Relaxed structures: Ge7C

One point defect at a time was put into Ge7C: C-on-Ge antisite (site 2 of 7); Ge vacancy (site 5 of 7); Cu interstitial. The perfect cell has 32 atoms. Its lattice was held, and the atoms relaxed.

Ge7C (Imm2), relaxed in r2SCAN+rVV10:
{"group": "Imm2", "cell": {"a": 3.807, "b": 24.977, "c": 6.592}, "sites": [["C", "4d", 0, 0.3241, 0.9943], ["Ge", "4d", 0, 0.0496, 0.3498], ["Ge", "4d", 0, 0.0748, 0.0036], ["Ge", "4d", 0, 0.1701, 0.0044], ["Ge", "4d", 0, 0.1996, 0.6416], ["Ge", "4d", 0, 0.298, 0.6965], ["Ge", "4d", 0, 0.4052, 0.9949], ["Ge", "4d", 0, 0.4516, 0.315]]}

A neutral C-on-Ge antisite (site 2 of 7) in Ge7C (Imm2), 32-atom cell, relaxed in r2SCAN:
32
Lattice="3.8215 0 -6.6154 -3.8215 0 -6.6154 1.9108 12.5279 3.3077" pbc="T T T"
Ge 0.012 1.234 -10.936
Ge 1.909 8.276 -9.898
Ge 1.906 10.655 -9.895
Ge -0.06 5.044 -9.009
Ge -0.213 7.567 -8.755
Ge -1.881 1.162 -7.808
Ge 1.885 1.172 -7.828
Ge 1.912 11.267 -7.601
C -0.15 8.17 -6.697
Ge 3.818 1.872 -6.616
Ge 0.009 1.954 -6.608
Ge 0.007 4.347 -6.594
Ge 3.822 4.284 -6.596
Ge -0.04 10.186 -6.645
Ge -1.917 7.568 -5.695
Ge 1.923 7.581 -5.42
Ge -1.916 5.09 -5.321
Ge 1.923 5.059 -5.256
Ge 0.044 11.234 -4.479
Ge 3.773 11.239 -4.487
Ge -0.01 1.241 -4.349
C -1.907 4.435 -3.353
Ge 1.912 2.301 -3.331
Ge -1.911 2.374 -3.335
C 1.907 4.337 -3.324
Ge 1.91 10.294 -3.274
C 1.912 8.274 -3.192
Ge 0.059 5.036 -2.388
Ge 0.21 7.563 -2.136
Ge 1.906 11.279 -1.069
C 0.138 8.169 -0.075
Ge 0.036 10.182 -0.032

A neutral C-on-Ge antisite (site 2 of 7) in Ge7C (Imm2), 32-atom cell, relaxed in PBEsol:
32
Lattice="3.8129 0 -6.5993 -3.8129 0 -6.5993 1.9064 12.513 3.2997" pbc="T T T"
Ge 0.013 1.235 -10.897
Ge 1.904 8.279 -9.874
Ge 1.902 10.67 -9.861
Ge -0.059 5.041 -9
Ge -0.219 7.559 -8.735
Ge -1.866 1.158 -7.8
Ge 1.877 1.167 -7.826
Ge 1.909 11.255 -7.558
C -0.15 8.139 -6.683
Ge 3.81 1.848 -6.6
Ge 0.014 1.955 -6.585
Ge 3.818 4.268 -6.585
Ge 0.01 4.352 -6.581
Ge -0.043 10.148 -6.631
Ge -1.917 7.559 -5.687
Ge 1.92 7.574 -5.414
Ge -1.913 5.088 -5.298
Ge 1.926 5.053 -5.237
Ge 0.051 11.217 -4.477
Ge 3.758 11.221 -4.486
Ge -0.011 1.242 -4.325
Ge 1.908 2.322 -3.323
Ge -1.908 2.4 -3.327
C 1.899 4.346 -3.311
C -1.905 4.448 -3.337
Ge 1.905 10.27 -3.263
C 1.907 8.256 -3.186
Ge 0.051 5.032 -2.391
Ge 0.211 7.554 -2.13
Ge 1.904 11.268 -1.064
C 0.129 8.14 -0.075
Ge 0.041 10.146 -0.035

A neutral C-on-Ge antisite (site 2 of 7) in Ge7C (Imm2), 32-atom cell, relaxed in r2SCAN+rVV10:
32
Lattice="3.8071 0 -6.5917 -3.8071 0 -6.5917 1.9036 12.4885 3.2958" pbc="T T T"
Ge 0.012 1.231 -10.894
Ge 1.902 8.252 -9.862
Ge 1.899 10.628 -9.858
Ge -0.057 5.028 -8.979
Ge -0.21 7.54 -8.725
Ge -1.872 1.158 -7.782
Ge 1.877 1.167 -7.803
Ge 1.905 11.236 -7.569
C -0.14 8.137 -6.67
Ge 0.01 1.947 -6.582
Ge 3.803 1.863 -6.592
Ge 0.008 4.334 -6.572
Ge 3.807 4.27 -6.575
Ge -0.038 10.15 -6.621
Ge -1.91 7.542 -5.673
Ge 1.915 7.558 -5.408
Ge -1.909 5.075 -5.301
Ge 1.916 5.047 -5.239
Ge 0.046 11.2 -4.465
Ge 3.757 11.204 -4.473
Ge -0.01 1.235 -4.329
Ge 1.905 2.299 -3.318
Ge -1.903 2.371 -3.322
C 1.9 4.329 -3.311
C -1.9 4.426 -3.337
Ge 1.903 10.262 -3.261
C 1.905 8.245 -3.184
Ge 0.056 5.021 -2.381
Ge 0.207 7.536 -2.129
Ge 1.899 11.244 -1.064
C 0.129 8.137 -0.072
Ge 0.034 10.146 -0.032

A neutral Ge vacancy (site 5 of 7) in Ge7C (Imm2), 32-atom cell, relaxed in r2SCAN (doubtful: the result may have an error that comes from the set-up or the analysis):
31
Lattice="3.8215 0 -6.6154 -3.8215 0 -6.6154 1.9108 12.5279 3.3077" pbc="T T T"
Ge -0.009 1.235 -10.931
Ge 1.69 8.054 -9.802
Ge 1.843 10.487 -9.846
Ge -0.012 5.23 -9.239
Ge 1.93 1.224 -7.868
Ge -1.927 1.205 -7.828
Ge 1.893 11.262 -7.575
Ge -0.005 4.398 -6.8
Ge 0.006 1.981 -6.69
Ge 3.816 1.913 -6.593
Ge -0.006 10.189 -6.509
C -0.005 8.294 -6.104
Ge -1.859 7.543 -5.634
Ge 1.851 7.542 -5.637
Ge -1.868 5.065 -5.407
Ge 1.856 5.06 -5.403
Ge 3.831 11.312 -4.519
Ge 0.003 1.254 -4.398
Ge 0 11.284 -4.362
C -1.839 4.413 -3.455
Ge -1.898 2.381 -3.388
Ge 1.889 2.371 -3.357
C 1.829 4.406 -3.447
Ge 1.988 10.467 -3.259
Ge 2.153 8.031 -3.19
Ge -0.006 5.007 -2.453
Ge 0.007 7.491 -1.986
Ge 1.936 11.273 -1.003
Ge -0.007 4.3 -0.023
C 0.011 8.14 -0.027
Ge 0.013 10.164 -0.032

A neutral Ge vacancy (site 5 of 7) in Ge7C (Imm2), 32-atom cell, relaxed in PBEsol (doubtful: the result may have an error that comes from the set-up or the analysis):
31
Lattice="3.8129 0 -6.5993 -3.8129 0 -6.5993 1.9064 12.513 3.2997" pbc="T T T"
Ge -0.012 1.23 -10.885
Ge 1.842 10.44 -9.819
Ge 1.584 7.994 -9.729
Ge -0.011 5.233 -9.25
Ge 1.926 1.227 -7.862
Ge -1.929 1.196 -7.815
Ge 1.89 11.248 -7.553
Ge -0.007 4.406 -6.814
Ge 0.004 1.984 -6.667
Ge 3.803 1.916 -6.564
Ge -0.01 10.158 -6.502
C -0.005 8.277 -6.072
Ge -1.87 7.556 -5.604
Ge 1.862 7.553 -5.609
Ge -1.862 5.075 -5.4
Ge 1.848 5.068 -5.395
Ge 3.833 11.299 -4.514
Ge 0.004 1.245 -4.38
Ge 0.006 11.255 -4.348
C -1.829 4.429 -3.461
C 1.819 4.421 -3.453
Ge -1.892 2.411 -3.386
Ge 1.88 2.398 -3.341
Ge 1.996 10.416 -3.256
Ge 2.25 7.965 -3.135
Ge -0.006 5.021 -2.478
Ge 0.008 7.52 -1.99
Ge 1.929 11.255 -1.006
Ge -0.008 4.309 -0.044
C 0.01 8.111 -0.02
Ge 0.014 10.128 -0.032

A neutral Ge vacancy (site 5 of 7) in Ge7C (Imm2), 32-atom cell, relaxed in r2SCAN+rVV10 (doubtful: the result may have an error that comes from the set-up or the analysis):
31
Lattice="3.8071 0 -6.5917 -3.8071 0 -6.5917 1.9036 12.4885 3.2958" pbc="T T T"
Ge -0.013 1.23 -10.889
Ge 1.835 10.444 -9.809
Ge 1.653 8.014 -9.748
Ge -0.014 5.221 -9.21
Ge -1.919 1.194 -7.8
Ge 1.924 1.221 -7.845
Ge 1.887 11.231 -7.546
Ge -0.006 4.391 -6.783
Ge 0.008 1.978 -6.669
Ge 3.801 1.906 -6.569
Ge -0.006 10.154 -6.492
C -0.004 8.262 -6.09
Ge -1.858 7.524 -5.607
Ge 1.852 7.522 -5.61
Ge 1.85 5.049 -5.388
Ge -1.863 5.055 -5.392
Ge 3.819 11.278 -4.504
Ge 0.002 1.252 -4.384
Ge 0.001 11.239 -4.344
Ge -1.893 2.379 -3.38
C -1.836 4.406 -3.444
C 1.823 4.398 -3.436
Ge 1.88 2.368 -3.342
Ge 2.178 7.988 -3.159
Ge 1.985 10.422 -3.248
Ge -0.007 4.997 -2.449
Ge 0.008 7.474 -1.981
Ge 1.929 11.241 -1.002
Ge -0.007 4.288 -0.029
C 0.011 8.111 -0.022
Ge 0.015 10.131 -0.032

A neutral Cu interstitial in Ge7C (Imm2), 32-atom cell, relaxed in r2SCAN:
33
Lattice="3.8215 0 -6.6154 -3.8215 0 -6.6154 1.9108 12.5279 3.3077" pbc="T T T"
Ge 0.073 1.249 -10.969
Ge 0.074 5.009 -9.06
Ge 0.048 7.457 -8.585
Ge -1.875 1.203 -7.892
Ge 1.986 1.27 -7.902
Ge 1.958 11.287 -7.621
Ge 0.043 1.89 -6.674
Ge 0.102 4.255 -6.675
C -0.183 8.136 -6.651
Ge 0.025 10.14 -6.648
Ge -1.999 7.619 -5.742
Cu 2.848 7.389 -5.628
Ge 2.032 5.035 -5.366
Ge -1.813 5.135 -5.403
Ge 0.602 7.086 -5.045
Ge 3.902 11.383 -4.574
Ge 0.035 11.311 -4.541
Ge 0.09 1.3 -4.379
Ge -1.837 2.428 -3.414
Ge 1.995 2.384 -3.377
C 2.027 4.39 -3.41
C -1.856 4.459 -3.445
Ge 2.077 8.297 -3.386
Ge -1.837 8.261 -3.278
Ge -1.88 10.643 -3.29
Ge 1.983 10.666 -3.335
Ge 0.1 5.105 -2.508
Ge 0.154 7.58 -1.995
Ge 2.015 11.374 -1.053
Ge 0.124 4.317 -0.105
C 0.28 8.308 -0.142
Ge 0.111 10.25 -0.082
Ge 0.059 1.935 -0.018

A neutral Cu interstitial in Ge7C (Imm2), 32-atom cell, relaxed in PBEsol:
33
Lattice="3.8129 0 -6.5993 -3.8129 0 -6.5993 1.9064 12.513 3.2997" pbc="T T T"
Ge 0.075 1.245 -10.922
Ge 1.921 10.635 -9.872
Ge 0.081 4.999 -9.053
Ge 0.047 7.436 -8.549
Ge -1.875 1.197 -7.887
Ge 1.985 1.277 -7.897
Ge 1.939 11.272 -7.582
Ge 0.039 1.875 -6.653
Ge 0.121 4.25 -6.662
C -0.196 8.099 -6.625
Ge 0.024 10.091 -6.616
Cu 2.82 7.388 -5.605
Ge 2.06 5.036 -5.358
Ge -1.799 5.135 -5.39
Ge 0.566 7.047 -5.009
Ge 3.885 11.375 -4.577
Ge 0.029 11.291 -4.526
Ge 0.093 1.301 -4.353
Ge 1.994 2.41 -3.371
Ge -1.831 2.455 -3.412
C 2.039 4.404 -3.408
C -1.848 4.475 -3.442
Ge 2.094 8.295 -3.397
Ge -1.833 8.243 -3.273
Ge 1.979 10.67 -3.308
Ge 0.108 5.111 -2.544
Ge 0.17 7.575 -2.001
Ge 2.018 11.361 -1.02
Ge 0.144 4.314 -0.137
C 0.255 8.282 -0.146
Ge 0.103 10.221 -0.088
Ge 0.06 1.928 -0.006
Ge 1.796 7.609 0.867

A neutral Cu interstitial in Ge7C (Imm2), 32-atom cell, relaxed in r2SCAN+rVV10:
33
Lattice="3.8071 0 -6.5917 -3.8071 0 -6.5917 1.9036 12.4885 3.2958" pbc="T T T"
Ge 0.073 1.244 -10.925
Ge 0.075 4.994 -9.031
Ge 0.049 7.428 -8.55
Ge -1.87 1.195 -7.865
Ge 1.978 1.267 -7.878
Ge 1.947 11.255 -7.589
Ge 0.104 4.241 -6.655
Ge 0.041 1.881 -6.649
C -0.183 8.104 -6.624
Ge 0.027 10.101 -6.619
Cu 2.829 7.368 -5.608
Ge 2.031 5.02 -5.353
Ge -1.805 5.122 -5.387
Ge 0.592 7.054 -5.018
Ge 3.887 11.349 -4.561
Ge 0.036 11.273 -4.522
Ge 0.092 1.295 -4.36
Ge -1.828 2.426 -3.404
Ge 1.989 2.382 -3.364
C 2.022 4.381 -3.399
C -1.848 4.452 -3.434
Ge 2.076 8.273 -3.377
Ge -1.832 8.233 -3.266
Ge -1.876 10.61 -3.276
Ge 1.979 10.636 -3.317
Ge 0.101 5.092 -2.507
Ge 0.155 7.555 -1.991
Ge 2.011 11.34 -1.041
Ge 0.127 4.302 -0.114
C 0.274 8.282 -0.145
Ge 0.108 10.218 -0.084
Ge 0.058 1.926 -0.015
Ge 1.81 7.595 0.871
